CoAuCuIn (P42/mmc)

CoAuCuIn was built from NiAuCuIn (F-43m) by rearranging the Ni and Cu atoms into a pattern of space group P42/mmc, then replacing Ni by Co.

We optimised the atoms and lattice with plane-wave r2SCAN in our DFT code, keeping the symmetry. We then ran the hybrid HSE06 (our DFT code) on the result. For comparison we relaxed it with PBEsol (our DFT code).

Computing times, on virtual CPUs of a shared AMD EPYC server
Method | k-points | One run
r2SCAN (our DFT code) | 9×9×6 | 63 s on 1 CPU
r2SCAN (VASP) | 9×9×6 | not given
PBEsol (our DFT code) | 9×9×6 | 44 s on 1 CPU
mBEEF (VASP) | 9×9×6 | not given
r2SCAN (our DFT code, second run) | 9×9×6 | 39 s on 1 CPU
HSE06 (our DFT code) | 9×9×6 | 68 s on 8 CPUs
PBEsol+DMFT (w2dynamics) | 8×8×6 | not given
One run is the wall time to compute the 8-atom cell from scratch, at fixed geometry with those k-points, plus any analysis of its bands, orbitals and charges, which differs between methods. DMFT's k-points and times are for primitive cells, which can have fewer atoms, and one run covers its bands and all the iterations of its loop.

The properties listed below are for a state without spin. A further run found that under PBEsol a magnetic state lies lower, so the missing moment comes from the set-up and isn't that functional's prediction. Bulk CoAuCuIn (CoAuCuIn) was computed without spin, since parallel spins gain little or nothing in it. At its relaxed geometry under PBEsol, an antiparallel start keeps its moments and ends about 30 meV per magnetic atom lower, so the moment, gap and stability given are not the ground state's. HSE06 tends to make a metal's bands too wide and its moments too large, so a GGA is often nearer to measurement. The density of states is a broadened average over interpolated bands, and can be 20% or more from the value at the Fermi level itself.

The crystal is tetragonal (P42/mmc). Its primitive cell in extended XYZ format, in Å:
8
Lattice="-2.8479 0 2.8479 -2.8479 0 -2.8479 0 -7.2597 0" pbc="T T T"
Co 0 0 0
Co 0 -3.63 0
Cu -2.848 -3.63 0
Cu -2.848 0 0
In -1.424 -5.445 -1.424
In -1.424 -1.815 1.424
Au -1.424 -1.815 -1.424
Au -1.424 -5.445 1.424

Property | Method and value
Formation energy (eV/atom) | r2SCAN gives 0.138, PBEsol gives 0.053
Volume per atom (Å³) | r2SCAN gives 14.72, PBEsol gives 14.48
Density of states within 0.4 eV of E_F (states/eV per atom) | r2SCAN gives 0.69, HSE06 gives 0.38, PBEsol gives 0.72

It has no band gap in r2SCAN, and the states at the Fermi level are mainly Co d. It has none in HSE06 either. The machine-learned potential MACE-MPA-0 has no result, as it relaxes the crystal to another structure. Dynamical mean-field theory (PBEsol+DMFT in w2dynamics; U = 7.3 eV and J = 0.88 eV on Co d) describes the paramagnet at 600 K. Such results depend on U and J. The paramagnet is a Fermi liquid. It has a mass enhancement of 2.0 and no large unscreened d moment.

In r2SCAN it is unstable against its elements, as long as it has no moment.